Relaxed structures: Ge5Si3

In Ge5Si3, every Si atom was replaced by C or Sn. Each began in the structure of Ge5Si3, and the atoms and the lattice relaxed within its symmetry.

Ge5C3 (P3m1), unstable to distortion according to a learned potential, relaxed in PBE (GPAW):
{"group": "P3m1", "cell": {"a": 3.172, "c": 14.49}, "sites": [["C", "1a", 0, 0, 0.4712], ["C", "1c", "2/3", "1/3", 0.6631], ["C", "1c", "2/3", "1/3", 0.7659], ["Ge", "1a", 0, 0, 0.0061], ["Ge", "1a", 0, 0, 0.6053], ["Ge", "1a", 0, 0, 0.8294], ["Ge", "1b", "1/3", "2/3", 0.2408], ["Ge", "1b", "1/3", "2/3", 0.4182]]}
